Monoclinic Al5Sb3As2 from first principles

This crystal was derived from Al5P3As2 (C2; itself made from AlP by substitution) by replacing P by Sb.

Structure relaxed by r2SCAN in the program VASP. Relaxed separately: the hybrid HSE06 (VASP) and PBEsol (VASP).

Computing times, on virtual CPUs of a shared Intel Xeon server
Method | k-points | One run
r2SCAN (VASP) | 6×6×4 | not given
PBEsol (VASP) | 6×6×4 | not given
TASK (VASP) | 6×6×4 | not given
r2SCAN+D3(BJ) (GPAW) | 6×6×4 | 8.9 min on 8 CPUs
DD-RSH-CAM (VASP) | 3×3×3 | not given
HSE06 (VASP) | 3×3×2 | not given
One run is the wall time to compute the 10-atom cell from scratch, at fixed geometry with those k-points, plus any analysis of its bands, orbitals and charges, which differs between methods. One run of DD-RSH-CAM (VASP) leaves out the run for its permittivity. Semilocal runs correct the energies, forces and stresses of HSE06 (VASP) for a coarse k-mesh, and a single run's time leaves them out.

Spin-orbit coupling is left out of the properties listed below, though the crystal holds Sb. The HSE06 k-mesh is coarse, which can put its gap about 0.05 eV off.

The crystal is monoclinic (C2). Its primitive cell in extended XYZ format, in Å:
10
Lattice="6.6707 -2.9895 -0.005 6.6707 2.9895 -0.005 -6.6757 0 6.695" pbc="T T T"
Al 1.362 -2.287 4.118
Al 3.928 0.594 5.475
Al 6.671 0.405 -0.005
Al 2.737 0.594 1.21
Al 5.303 -2.287 2.567
Sb 5.997 -0.9 4.728
Sb 0.669 -0.9 1.957
Sb 3.333 2.09 3.343
As 2.019 -0.896 6.057
As 4.647 -0.896 0.628

Band gap (eV): r2SCAN gives 1.52, HSE06 gives 1.81, PBEsol gives 1.13
Formation energy (eV/atom): r2SCAN gives −0.387, HSE06 gives −0.408, PBEsol gives −0.226
Volume per atom (Å³): r2SCAN gives 26.68, HSE06 gives 26.56, PBEsol gives 26.58
Mean static permittivity: PBEsol gives 12.9
Bulk modulus (GPa): r2SCAN gives 63, PBEsol gives 60

In r2SCAN the gap is indirect; the valence edge is mainly Sb p and As p; the conduction edge is mainly Al p and Sb s.

At 0 K, PBEsol finds no imaginary vibration at the zone centre.